Relaxed structures: Y8C2BiPb3

Biaxial strain was applied to Y8C2BiPb3 in the (001) plane. Positive strain is tensile. Indices refer to the conventional cell of the ordered crystal (Amm2). On the tetragonal axes of the simpler crystal in which Bi and Pb aren't told apart, (001) is of the type {001}. The atoms and the rest of the lattice relaxed, so that the only stress is the imposed one.

Y8C2BiPb3 (Amm2), -0.8% biaxial strain in the (001) plane, relaxed in r2SCAN:
{"group": "Amm2", "cell": {"a": 6.768, "b": 6.768, "c": 16.048}, "sites": [["Bi", "2b", 0.5, 0, 0.1434], ["C", "2a", 0, 0, 0.0025], ["C", "2b", 0.5, 0, 0.5017], ["Pb", "2a", 0, 0, 0.3563], ["Pb", "2a", 0, 0, 0.643], ["Pb", "2b", 0.5, 0, 0.8572], ["Y", "2a", 0, 0, 0.1576], ["Y", "2a", 0, 0, 0.8406], ["Y", "2b", 0.5, 0, 0.3436], ["Y", "2b", 0.5, 0, 0.6579], ["Y", "8f", 0.2485, 0.2489, 0.4991]]}

Y8C2BiPb3 (Amm2), -0.8% biaxial strain in the (001) plane, relaxed in PBEsol:
{"group": "Amm2", "cell": {"a": 6.698, "b": 6.698, "c": 15.877}, "sites": [["Bi", "2b", 0.5, 0, 0.8567], ["C", "2a", 0, 0, 0.9982], ["C", "2b", 0.5, 0, 0.4986], ["Pb", "2a", 0, 0, 0.3571], ["Pb", "2a", 0, 0, 0.6436], ["Pb", "2b", 0.5, 0, 0.1427], ["Y", "2a", 0, 0, 0.159], ["Y", "2a", 0, 0, 0.8423], ["Y", "2b", 0.5, 0, 0.342], ["Y", "2b", 0.5, 0, 0.6566], ["Y", "8f", 0.2489, 0.2491, 0.5008]]}

Y8C2BiPb3 (Amm2), +0.8% biaxial strain in the (001) plane, relaxed in r2SCAN:
{"group": "Amm2", "cell": {"a": 6.877, "b": 6.877, "c": 15.948}, "sites": [["Bi", "2b", 0.5, 0, 0.1428], ["C", "2a", 0, 0, 0.0018], ["C", "2b", 0.5, 0, 0.5014], ["Pb", "2a", 0, 0, 0.3569], ["Pb", "2a", 0, 0, 0.6424], ["Pb", "2b", 0.5, 0, 0.8579], ["Y", "2a", 0, 0, 0.1572], ["Y", "2a", 0, 0, 0.8414], ["Y", "2b", 0.5, 0, 0.3442], ["Y", "2b", 0.5, 0, 0.6575], ["Y", "8f", 0.2484, 0.2488, 0.4991]]}

Y8C2BiPb3 (Amm2), +0.8% biaxial strain in the (001) plane, relaxed in PBEsol:
{"group": "Amm2", "cell": {"a": 6.806, "b": 6.806, "c": 15.781}, "sites": [["Bi", "2b", 0.5, 0, 0.8573], ["C", "2a", 0, 0, 0.9987], ["C", "2b", 0.5, 0, 0.4988], ["Pb", "2a", 0, 0, 0.3578], ["Pb", "2a", 0, 0, 0.643], ["Pb", "2b", 0.5, 0, 0.142], ["Y", "2a", 0, 0, 0.1583], ["Y", "2a", 0, 0, 0.8427], ["Y", "2b", 0.5, 0, 0.3424], ["Y", "2b", 0.5, 0, 0.656], ["Y", "8f", 0.2488, 0.249, 0.5008]]}

Y8C2BiPb3 (Amm2), +1.6% biaxial strain in the (001) plane, relaxed in r2SCAN:
{"group": "Amm2", "cell": {"a": 6.932, "b": 6.932, "c": 15.9}, "sites": [["Bi", "2b", 0.5, 0, 0.1425], ["C", "2a", 0, 0, 0.0016], ["C", "2b", 0.5, 0, 0.5013], ["Pb", "2a", 0, 0, 0.3572], ["Pb", "2a", 0, 0, 0.6421], ["Pb", "2b", 0.5, 0, 0.8583], ["Y", "2a", 0, 0, 0.157], ["Y", "2a", 0, 0, 0.8417], ["Y", "2b", 0.5, 0, 0.3445], ["Y", "2b", 0.5, 0, 0.6574], ["Y", "8f", 0.2483, 0.2487, 0.4991]]}

Y8C2BiPb3 (Amm2), +1.6% biaxial strain in the (001) plane, relaxed in PBEsol:
{"group": "Amm2", "cell": {"a": 6.86, "b": 6.86, "c": 15.735}, "sites": [["Bi", "2b", 0.5, 0, 0.8577], ["C", "2a", 0, 0, 0.9988], ["C", "2b", 0.5, 0, 0.4989], ["Pb", "2a", 0, 0, 0.3581], ["Pb", "2a", 0, 0, 0.6426], ["Pb", "2b", 0.5, 0, 0.1416], ["Y", "2a", 0, 0, 0.158], ["Y", "2a", 0, 0, 0.8429], ["Y", "2b", 0.5, 0, 0.3425], ["Y", "2b", 0.5, 0, 0.6558], ["Y", "8f", 0.2487, 0.2489, 0.5008]]}

Y8C2BiPb3 (Amm2), +1.6% biaxial strain in the (001) plane, other dimensions held, relaxed in r2SCAN:
{"group": "Amm2", "cell": {"a": 6.932, "b": 6.932, "c": 15.998}, "sites": [["Bi", "2b", 0.5, 0, 0.1426], ["C", "2a", 0, 0, 0.0017], ["C", "2b", 0.5, 0, 0.5013], ["Pb", "2a", 0, 0, 0.3571], ["Pb", "2a", 0, 0, 0.6423], ["Pb", "2b", 0.5, 0, 0.8582], ["Y", "2a", 0, 0, 0.1566], ["Y", "2a", 0, 0, 0.842], ["Y", "2b", 0.5, 0, 0.3449], ["Y", "2b", 0.5, 0, 0.6569], ["Y", "8f", 0.2483, 0.2488, 0.4991]]}

Y8C2BiPb3 (Amm2), +1.6% biaxial strain in the (001) plane, other dimensions held, relaxed in PBEsol:
{"group": "Amm2", "cell": {"a": 6.86, "b": 6.86, "c": 15.828}, "sites": [["Bi", "2b", 0.5, 0, 0.8576], ["C", "2a", 0, 0, 0.9987], ["C", "2b", 0.5, 0, 0.4989], ["Pb", "2a", 0, 0, 0.358], ["Pb", "2a", 0, 0, 0.6428], ["Pb", "2b", 0.5, 0, 0.1417], ["Y", "2a", 0, 0, 0.1577], ["Y", "2a", 0, 0, 0.8433], ["Y", "2b", 0.5, 0, 0.343], ["Y", "2b", 0.5, 0, 0.6554], ["Y", "8f", 0.2487, 0.249, 0.5008]]}
